Crystal record: Nb2PtAu (Cmmm)

The starting structure is a calculated one from the Alexandria database (agm005705586).

Structure relaxed by r2SCAN in our DFT code. Relaxed separately: PBEsol (our DFT code).

Computing times, on virtual CPUs of a shared AMD EPYC server
Method | k-points | One run
r2SCAN (our DFT code) | 9×9×14 | 51 s on 1 CPU
PBEsol (our DFT code) | 9×9×14 | 53 s on 1 CPU
revTPSS (VASP) | 9×9×14 | not given
OFR2 (VASP) | 9×9×14 | not given
HSE06 (our DFT code) | 7×7×11 | 42 s on 4 CPUs
HISS (our DFT code) | 7×7×11 | 46 s on 4 CPUs
PBEsol+DMFT (w2dynamics) | 16×10×10 | not given
One run is the wall time to compute the 4-atom cell from scratch, at fixed geometry with those k-points, plus any analysis of its bands, orbitals and charges, which differs between methods. DMFT's k-points and times are for primitive cells, which can have fewer atoms, and one run covers its bands and all the iterations of its loop.

The plasma energy is the unscreened one, from the bands' slopes on the Fermi surface, which was sampled on a fine grid of its own, and not on the k-mesh. It is not the plasmon's energy, which is shifted by transitions between bands. Among metals that have been measured, Drude fits to optical data mostly come within 10% of such values for simple and noble metals. They are up to about 40% lower for transition metals and their compounds, and lower still for strongly correlated ones. The mean over directions is a root mean square. Spin-orbit coupling can matter with Au and Pt: in tests on metals with 5d elements, it lowered the plasma energy by 5% typically and 17% at most. The resistivity is only the part that phonons cause in a perfect, ordered crystal, by the Boltzmann equation with harmonic phonons and no thermal expansion. In tests, half of 74 compounds measured 1.1 to 2 times r2SCAN's value, or 1.2 to 2.1 times PBEsol's, in part from their defects. A quarter measured more, carbides often several times as much, and a few about a third less than was computed. Spin-orbit coupling is left out, and can matter with Au or Pt: in tests with Ta, W, Re, Ir and Pt, leaving it out put the resistivity 4 to 36% low. The mean over directions is the inverse of the mean conductivity, and is near a polycrystal's value.

Property | Method and value
Formation energy (eV/atom) | r2SCAN gives −0.413, PBEsol gives −0.409
Volume per atom (Å³) | r2SCAN gives 16.71, PBEsol gives 16.34
Resistivity from phonons at 300 K (mean over directions), in μΩ cm | r2SCAN gives 12.8, PBEsol gives 12.1
Drude plasma energy (mean over directions), in eV | r2SCAN gives 5.97, PBEsol gives 6.16

It has no band gap in r2SCAN, and the states at the Fermi level are mainly Nb d. It has none in HSE06 or HISS either. Dynamical mean-field theory (PBEsol+DMFT in w2dynamics; U = 3 eV and J = 0.48 eV on Nb d) describes the paramagnet at 600 K. Such results depend on U and J. The paramagnet is a Fermi liquid. It has a mass enhancement of 1.1 and no large unscreened d moment.

At 0 K, r2SCAN finds no imaginary vibration in a supercell of 80 atoms.

data_Nb2PtAu
_symmetry_space_group_name_H-M 'Cmmm'
_symmetry_Int_Tables_number 65
_cell_length_a 5.647
_cell_length_b 8.357
_cell_length_c 2.832
_cell_angle_alpha 90
_cell_angle_beta 90
_cell_angle_gamma 90
loop_
_atom_site_label
_atom_site_fract_x
_atom_site_fract_y
_atom_site_fract_z
Nb1 0.25 0.25 0
Pt1 0 0.5 0.5
Au1 0 0 0.5